Crystal record: Ta3NbAu8 (Immm)

Ta3NbAu8 was built from NbAu2 (P6/mmm) by replacing 75% of the Nb by Ta in an ordered pattern.

How was it computed?
We optimised the atoms and lattice with plane-wave r2SCAN, keeping the symmetry. For comparison we relaxed it with the hybrid HSE06, PBEsol and the machine-learned potential PET-OMat-S.

Computing times, on virtual CPUs of a shared AMD EPYC server
Method | k-points | One run
r2SCAN | 7×7×7 | 3.2 min on 1 CPU
PBEsol | 7×7×7 | 1.9 min on 1 CPU
HSE06 | 7×7×7 | 1.9 min on 16 CPUs
HSE12s | 7×7×7 | 90 s on 16 CPUs
PET-OMat-S | n/a | under 1 s on 1 CPU
One run is the wall time to compute the 12-atom cell from scratch, at fixed geometry with those k-points, plus any analysis of its bands, orbitals and charges, which differs between methods.

HSE06 tends to make a metal's bands too wide and its moments too large, so a GGA is often nearer to measurement. The density of states is a broadened average over interpolated bands, and can be 20% or more from the value at the Fermi level itself.

Where are the atoms?
The crystal is orthorhombic, Immm (No. 71), with a = 4.650 Å, b = 8.057 Å, c = 10.979 Å. Its sites are Ta 4i (0, 0, 0.2509), 2a (0, 0, 0); Nb 2c (0, 0, 1/2); Au 8l (0, 0.333, 0.1253), 8l (0, 0.334, 0.3751).

What does the calculation predict?
Formation energy (eV/atom): r2SCAN gives −0.086, HSE06 gives −0.073, PBEsol gives −0.138, PET-OMat-S gives −0.090
Volume per atom (Å³): r2SCAN gives 17.14, HSE06 gives 17.08, PBEsol gives 16.80, PET-OMat-S gives 17.46
Bulk modulus (GPa): r2SCAN gives 205, PBEsol gives 215, PET-OMat-S gives 182
Density of states within 0.4 eV of E_F (states/eV per atom): r2SCAN gives 0.32, HSE06 gives 0.24, PBEsol gives 0.35
Shear modulus (GPa): r2SCAN gives 68, PBEsol gives 74, PET-OMat-S gives 66
Debye temperature from elasticity (K): r2SCAN gives 253, PBEsol gives 263, PET-OMat-S gives 249

It has no band gap in r2SCAN. It has none in HSE06 or HSE12s either.

What is known of its stability?
At 0 K, PBEsol finds no imaginary vibration at the zone centre.